Trigonal Bi2SbTe from first principles

The starting structure is a calculated one from the Alexandria database (agm001948669).

How was it computed?
The geometry is from PBEsol (our DFT code, 420 eV cutoff) under symmetry constraints. Single-point runs followed with the hybrid HSE06 (our DFT code). Values from the machine-learned potential PET-MAD-S 1.6 follow a separate relaxation.

Computing times, on virtual CPUs of a shared AMD EPYC server
Method | k-points | One run
PBEsol (our DFT code) | 9×9×9 | 31 s on 1 CPU
MGGAC (VASP) | 9×9×9 | not given
r2SCAN (VASP) | 9×9×9 | not given
HSE06 (our DFT code) | 9×9×9 | 52 s on 8 CPUs
PET-MAD-S 1.6 | n/a | under 1 s on 1 CPU
One run is the wall time to compute the 4-atom cell from scratch, at fixed geometry with those k-points, plus any analysis of its bands, orbitals and charges, which differs between methods.

The Fermi velocity is from interpolated bands, which at times puts it 10 to 20% too low. HSE06 tends to make a metal's bands too wide and its moments too large, so a GGA is often nearer to measurement. The density of states is a broadened average over interpolated bands, and can be 20% or more from the value at the Fermi level itself.

Where are the atoms?
The crystal is trigonal (R-3m). Its primitive cell in extended XYZ format, in Å:
4
Lattice="-4.6016 0 0 2.3008 -3.9851 0 2.3008 1.3284 6.9277" pbc="T T T"
Sb 0 0 0
Te 2.301 -1.328 3.464
Bi 0 0 5.263
Bi 0 -2.657 1.665

What is known of its stability?
At 0 K, PBEsol finds no imaginary vibration at the zone centre.

What does the calculation predict?
Formation energy (eV/atom): PBEsol gives −0.042, PET-MAD-S 1.6 gives −0.070
Volume per atom (Å³): PBEsol gives 31.76, PET-MAD-S 1.6 gives 32.64
Bulk modulus (GPa): PBEsol gives 55, PET-MAD-S 1.6 gives 57
Density of states at E_F (states/eV per atom): PBEsol gives 0.65, HSE06 gives 0.58
Shear modulus (GPa): PBEsol gives 17, PET-MAD-S 1.6 gives 20
Debye temperature from elasticity (K): PBEsol gives 147, PET-MAD-S 1.6 gives 162
Highest phonon at Γ (cm⁻¹): PBEsol gives 118, PET-MAD-S 1.6 gives 120
Mean Fermi velocity (10⁵ m/s): PBEsol gives 10.0, HSE06 gives 10.9

It has no band gap in PBEsol, and the states at the Fermi level are mainly Bi p. It has none in HSE06 either.